Relaxed structures: Sn4S7Se

One point defect at a time was put into Sn4S7Se: S vacancy (site 3 of 3); S-on-Sn antisite (next to 6 S). The perfect cell has 24 atoms. Its lattice was held, and the atoms relaxed.

A neutral S vacancy (site 3 of 3) in Sn4S7Se (R3m), 24-atom cell, relaxed in PBE (GPAW):
23
Lattice="-7.5223 0 0 3.7611 -6.5145 0 3.7611 -2.1715 12.1357" pbc="T T T"
Sn -3.66 -2.228 0.785
S -0.037 -6.545 2.15
S -1.738 -2.971 2.234
Se 3.947 -6.417 2.257
S 2.238 -3.461 2.42
Sn -5.618 -1.319 3.596
Sn -1.915 -0.849 3.707
Sn -3.272 -4.211 4.133
S -0.054 -2.031 5.253
S -3.874 -1.66 5.287
S 1.96 -5.404 5.378
Sn 3.406 -6.694 6.947
Se -0.086 -4.414 8.221
S 5.421 -7.601 8.3
S 3.694 -4.52 8.319
S 1.74 -7.707 8.474
Sn -1.945 -5.506 9.859
Sn 1.821 -5.466 9.866
Sn -0.078 -2.247 9.886
S 3.698 -6.566 11.306
S 1.819 -3.302 11.265
S -0.008 -6.489 11.356
S -1.825 -3.412 11.405

A neutral S-on-Sn antisite (next to 6 S) in Sn4S7Se (R3m), 24-atom cell, relaxed in PBE (GPAW):
{"group": "R3m", "cell": {"a": 7.522, "c": 36.407}, "sites": [["S", "3a", 0, 0, 0.1879], ["S", "3a", 0, 0, 0.3096], ["S", "3a", 0, 0, 0.8125], ["S", "9b", 0.0124, 0.5062, 0.3111], ["S", "9b", 0.0216, 0.5108, 0.8151], ["S", "9b", 0.1725, 0.345, 0.3981], ["S", "9b", 0.1771, 0.3542, 0.8939], ["Se", "3a", 0, 0, 0.0617], ["Se", "3a", 0, 0, 0.559], ["Sn", "3a", 0, 0, 0.6879], ["Sn", "9b", 0.0015, 0.5007, 0.4395], ["Sn", "9b", 0.0023, 0.5011, 0.9361]]}
